Relaxed structures: Sn5S2SeTe2

Biaxial strain was applied to Sn5S2SeTe2 in the (0001) plane. Positive strain is tensile. Indices refer to the conventional cell of the ordered crystal (R-3m). The atoms and the rest of the lattice relaxed, so that the only stress is the imposed one.

Sn5S2SeTe2 (R-3m), relaxed in optPBE-vdW (VASP):
{"group": "R-3m", "cell": {"a": 4.356, "c": 53.201}, "sites": [["S", "6c", 0, 0, 0.1969], ["Se", "3a", 0, 0, 0], ["Sn", "3b", 0, 0, 0.5], ["Sn", "6c", 0, 0, 0.1066], ["Sn", "6c", 0, 0, 0.3007], ["Te", "6c", 0, 0, 0.4029]]}

Sn5S2SeTe2 (R-3m), -0.8% biaxial strain in the (0001) plane, relaxed in r2SCAN (VASP):
{"group": "R-3m", "cell": {"a": 4.27, "c": 52.778}, "sites": [["S", "6c", 0, 0, 0.1969], ["Se", "3a", 0, 0, 0], ["Sn", "3b", 0, 0, 0.5], ["Sn", "6c", 0, 0, 0.1065], ["Sn", "6c", 0, 0, 0.3007], ["Te", "6c", 0, 0, 0.4029]]}

Sn5S2SeTe2 (R-3m), -0.8% biaxial strain in the (0001) plane, relaxed in PBEsol (VASP):
{"group": "R-3m", "cell": {"a": 4.217, "c": 52.15}, "sites": [["S", "6c", 0, 0, 0.1967], ["Se", "3a", 0, 0, 0], ["Sn", "3b", 0, 0, 0.5], ["Sn", "6c", 0, 0, 0.1069], ["Sn", "6c", 0, 0, 0.3007], ["Te", "6c", 0, 0, 0.4031]]}

Sn5S2SeTe2 (R-3m), -0.8% biaxial strain in the (0001) plane, relaxed in optPBE-vdW (VASP):
{"group": "R-3m", "cell": {"a": 4.321, "c": 53.611}, "sites": [["S", "6c", 0, 0, 0.1969], ["Se", "3a", 0, 0, 0], ["Sn", "3b", 0, 0, 0.5], ["Sn", "6c", 0, 0, 0.1065], ["Sn", "6c", 0, 0, 0.3007], ["Te", "6c", 0, 0, 0.4029]]}

Sn5S2SeTe2 (R-3m), +0.8% biaxial strain in the (0001) plane, relaxed in r2SCAN (VASP):
{"group": "R-3m", "cell": {"a": 4.339, "c": 51.932}, "sites": [["S", "6c", 0, 0, 0.1968], ["Se", "3a", 0, 0, 0], ["Sn", "3b", 0, 0, 0.5], ["Sn", "6c", 0, 0, 0.1067], ["Sn", "6c", 0, 0, 0.3007], ["Te", "6c", 0, 0, 0.403]]}

Sn5S2SeTe2 (R-3m), +0.8% biaxial strain in the (0001) plane, relaxed in PBEsol (VASP):
{"group": "R-3m", "cell": {"a": 4.285, "c": 51.231}, "sites": [["S", "6c", 0, 0, 0.1967], ["Se", "3a", 0, 0, 0], ["Sn", "3b", 0, 0, 0.5], ["Sn", "6c", 0, 0, 0.1071], ["Sn", "6c", 0, 0, 0.3007], ["Te", "6c", 0, 0, 0.4032]]}

Sn5S2SeTe2 (R-3m), +0.8% biaxial strain in the (0001) plane, relaxed in optPBE-vdW (VASP):
{"group": "R-3m", "cell": {"a": 4.391, "c": 52.767}, "sites": [["S", "6c", 0, 0, 0.1969], ["Se", "3a", 0, 0, 0], ["Sn", "3b", 0, 0, 0.5], ["Sn", "6c", 0, 0, 0.1066], ["Sn", "6c", 0, 0, 0.3007], ["Te", "6c", 0, 0, 0.4029]]}

Sn5S2SeTe2 (R-3m), +1.6% biaxial strain in the (0001) plane, relaxed in r2SCAN (VASP):
{"group": "R-3m", "cell": {"a": 4.373, "c": 51.509}, "sites": [["S", "6c", 0, 0, 0.1968], ["Se", "3a", 0, 0, 0], ["Sn", "3b", 0, 0, 0.5], ["Sn", "6c", 0, 0, 0.1068], ["Sn", "6c", 0, 0, 0.3008], ["Te", "6c", 0, 0, 0.403]]}

Sn5S2SeTe2 (R-3m), +1.6% biaxial strain in the (0001) plane, relaxed in PBEsol (VASP):
{"group": "R-3m", "cell": {"a": 4.319, "c": 50.772}, "sites": [["S", "6c", 0, 0, 0.1966], ["Se", "3a", 0, 0, 0], ["Sn", "3b", 0, 0, 0.5], ["Sn", "6c", 0, 0, 0.1072], ["Sn", "6c", 0, 0, 0.3008], ["Te", "6c", 0, 0, 0.4032]]}

Sn5S2SeTe2 (R-3m), +1.6% biaxial strain in the (0001) plane, relaxed in optPBE-vdW (VASP):
{"group": "R-3m", "cell": {"a": 4.426, "c": 52.344}, "sites": [["S", "6c", 0, 0, 0.1969], ["Se", "3a", 0, 0, 0], ["Sn", "3b", 0, 0, 0.5], ["Sn", "6c", 0, 0, 0.1067], ["Sn", "6c", 0, 0, 0.3008], ["Te", "6c", 0, 0, 0.4029]]}

Sn5S2SeTe2 (R-3m), +1.6% biaxial strain in the (0001) plane, other dimensions held, relaxed in r2SCAN (VASP):
{"group": "R-3m", "cell": {"a": 4.373, "c": 52.34}, "sites": [["S", "6c", 0, 0, 0.1969], ["Se", "3a", 0, 0, 0], ["Sn", "3b", 0, 0, 0.5], ["Sn", "6c", 0, 0, 0.1066], ["Sn", "6c", 0, 0, 0.3007], ["Te", "6c", 0, 0, 0.4029]]}

Sn5S2SeTe2 (R-3m), +1.6% biaxial strain in the (0001) plane, other dimensions held, relaxed in PBEsol (VASP):
{"group": "R-3m", "cell": {"a": 4.319, "c": 51.685}, "sites": [["S", "6c", 0, 0, 0.1967], ["Se", "3a", 0, 0, 0], ["Sn", "3b", 0, 0, 0.5], ["Sn", "6c", 0, 0, 0.107], ["Sn", "6c", 0, 0, 0.3007], ["Te", "6c", 0, 0, 0.4031]]}

Sn5S2SeTe2 (R-3m), +1.6% biaxial strain in the (0001) plane, other dimensions held, relaxed in optPBE-vdW (VASP):
{"group": "R-3m", "cell": {"a": 4.426, "c": 53.19}, "sites": [["S", "6c", 0, 0, 0.197], ["Se", "3a", 0, 0, 0], ["Sn", "3b", 0, 0, 0.5], ["Sn", "6c", 0, 0, 0.1066], ["Sn", "6c", 0, 0, 0.3008], ["Te", "6c", 0, 0, 0.4028]]}
